Relaxed structures: Sn3C2Ge

A uniaxial stress strained Sn3C2Ge along [110]. Positive strain is tensile. Indices refer to the conventional cell of the ordered crystal (I-4m2). The atoms and the rest of the lattice relaxed, so that the only stress is the imposed one.

Sn3C2Ge (I-4m2), -2% uniaxial strain along [110], relaxed in PBEsol (GPAW):
{"group": "F222", "cell": {"a": 5.262, "b": 5.397, "c": 16.372}, "sites": [["C", "8g", 0, 0, 0.3221], ["Ge", "4a", 0, 0, 0], ["Sn", "4c", 0.25, 0.25, 0.25], ["Sn", "8h", 0.25, 0.25, 0.604]]}

Sn3C2Ge (I-4m2), -1% uniaxial strain along [110], relaxed in PBEsol (GPAW):
{"group": "F222", "cell": {"a": 5.315, "b": 5.385, "c": 16.291}, "sites": [["C", "8g", 0, 0, 0.322], ["Ge", "4a", 0, 0, 0], ["Sn", "4c", 0.25, 0.25, 0.25], ["Sn", "8h", 0.25, 0.25, 0.6039]]}

Sn3C2Ge (I-4m2), +1% uniaxial strain along [110], relaxed in PBEsol (GPAW):
{"group": "F222", "cell": {"a": 5.353, "b": 5.423, "c": 16.167}, "sites": [["C", "8g", 0, 0, 0.3218], ["Ge", "4a", 0, 0, 0], ["Sn", "4d", 0.25, 0.25, 0.75], ["Sn", "8h", 0.25, 0.25, 0.104]]}

Sn3C2Ge (I-4m2), +2% uniaxial strain along [110], relaxed in PBEsol (GPAW):
{"group": "F222", "cell": {"a": 5.338, "b": 5.476, "c": 16.11}, "sites": [["C", "8g", 0, 0, 0.3216], ["Ge", "4a", 0, 0, 0], ["Sn", "4d", 0.25, 0.25, 0.75], ["Sn", "8h", 0.25, 0.25, 0.1041]]}

Sn3C2Ge (I-4m2), +2% uniaxial strain along [110], other dimensions held, relaxed in PBEsol (GPAW):
{"group": "F222", "cell": {"a": 5.369, "b": 5.476, "c": 16.226}, "sites": [["C", "8g", 0, 0, 0.3217], ["Ge", "4a", 0, 0, 0], ["Sn", "4d", 0.25, 0.25, 0.75], ["Sn", "8h", 0.25, 0.25, 0.104]]}
